Relaxed structures: CoPtPdNi

In CoPtPdNi, every Ni atom was replaced by Mn, Ru or Ag. Each began in the structure of CoPtPdNi, and the atoms and the lattice relaxed within its symmetry.

CoPtPdRu (Pmmm), held on the lattice of CoPtPdNi, spin-polarized, relaxed in PBE:
{"group": "Pmmm", "cell": {"a": 3.636, "b": 3.819, "c": 3.858}, "sites": [["Co", "1a", 0, 0, 0], ["Pd", "1d", 0.5, 0, 0.5], ["Pt", "1f", 0.5, 0.5, 0], ["Ru", "1g", 0, 0.5, 0.5]]}
